Relaxed structures: Hf2S

In Hf2S, one S atom in 8 was replaced by B or F. All runs used one cell of 24 atoms, in which the atoms and the lattice relaxed.

B substituting for S in Hf2S (P63/mmc), 1 in 8, relaxed in r2SCAN:
{"group": "P-6m2", "cell": {"a": 6.761, "c": 11.666}, "sites": [["B", "1a", 0, 0, 0], ["Hf", "2h", "1/3", "2/3", 0.344], ["Hf", "2i", "2/3", "1/3", 0.1513], ["Hf", "6n", 0.1575, 0.3151, 0.1412], ["Hf", "6n", 0.3325, 0.1662, 0.3499], ["S", "1b", 0, 0, 0.5], ["S", "3j", 0.5007, 0.0014, 0], ["S", "3k", 0.0038, 0.5019, 0.5]]}

B substituting for S in Hf2S (P63/mmc), 1 in 8, relaxed in PBEsol:
{"group": "P-6m2", "cell": {"a": 6.687, "c": 11.592}, "sites": [["B", "1a", 0, 0, 0], ["Hf", "2h", "1/3", "2/3", 0.3446], ["Hf", "2i", "2/3", "1/3", 0.1504], ["Hf", "6n", 0.1575, 0.3151, 0.1409], ["Hf", "6n", 0.3325, 0.1662, 0.351], ["S", "1b", 0, 0, 0.5], ["S", "3j", 0.5006, 0.0012, 0], ["S", "3k", 0.0049, 0.5024, 0.5]]}

B substituting for S in Hf2S (P63/mmc), 1 in 8, relaxed in HSE06:
{"group": "P-6m2", "cell": {"a": 6.761, "c": 11.688}, "sites": [["B", "1a", 0, 0, 0], ["Hf", "2h", "1/3", "2/3", 0.3444], ["Hf", "2i", "2/3", "1/3", 0.1514], ["Hf", "6n", 0.1577, 0.3154, 0.141], ["Hf", "6n", 0.3324, 0.1662, 0.3501], ["S", "1b", 0, 0, 0.5], ["S", "3j", 0.501, 0.002, 0], ["S", "3k", 0.0039, 0.5019, 0.5]]}

F substituting for S in Hf2S (P63/mmc), 1 in 8, relaxed in r2SCAN:
{"group": "P-6m2", "cell": {"a": 6.709, "c": 11.751}, "sites": [["F", "1a", 0, 0, 0], ["Hf", "2h", "1/3", "2/3", 0.35], ["Hf", "2i", "2/3", "1/3", 0.1476], ["Hf", "6n", 0.1662, 0.3325, 0.1492], ["Hf", "6n", 0.3338, 0.1669, 0.3496], ["S", "1b", 0, 0, 0.5], ["S", "3j", 0.0018, 0.5009, 0], ["S", "3k", 0.5003, 0.0006, 0.5]]}

F substituting for S in Hf2S (P63/mmc), 1 in 8, relaxed in PBEsol:
{"group": "P-6m2", "cell": {"a": 6.646, "c": 11.662}, "sites": [["F", "1a", 0, 0, 0], ["Hf", "2h", "1/3", "2/3", 0.3501], ["Hf", "2i", "2/3", "1/3", 0.1472], ["Hf", "6n", 0.1656, 0.3313, 0.1482], ["Hf", "6n", 0.3337, 0.1668, 0.3503], ["S", "1b", 0, 0, 0.5], ["S", "3j", 0.0019, 0.5009, 0], ["S", "3k", 0.5001, 0.0002, 0.5]]}

F substituting for S in Hf2S (P63/mmc), 1 in 8, relaxed in r2SCAN+SOC:
{"group": "P-6m2", "cell": {"a": 6.704, "c": 11.74}, "sites": [["F", "1a", 0, 0, 0], ["Hf", "2h", "1/3", "2/3", 0.35], ["Hf", "2i", "2/3", "1/3", 0.1476], ["Hf", "6n", 0.1663, 0.3326, 0.1493], ["Hf", "6n", 0.3338, 0.1669, 0.3495], ["S", "1b", 0, 0, 0.5], ["S", "3j", 0.0019, 0.5009, 0], ["S", "3k", 0.5003, 0.0007, 0.5]]}

F substituting for S in Hf2S (P63/mmc), 1 in 8, relaxed in HSE06:
{"group": "P-6m2", "cell": {"a": 6.721, "c": 11.733}, "sites": [["F", "1a", 0, 0, 0], ["Hf", "2h", "1/3", "2/3", 0.3514], ["Hf", "2i", "2/3", "1/3", 0.1464], ["Hf", "6n", 0.1667, 0.3334, 0.1488], ["Hf", "6n", 0.3339, 0.1669, 0.3503], ["S", "1b", 0, 0, 0.5], ["S", "3j", 0.0024, 0.5012, 0], ["S", "3k", 0.5006, 0.0013, 0.5]]}
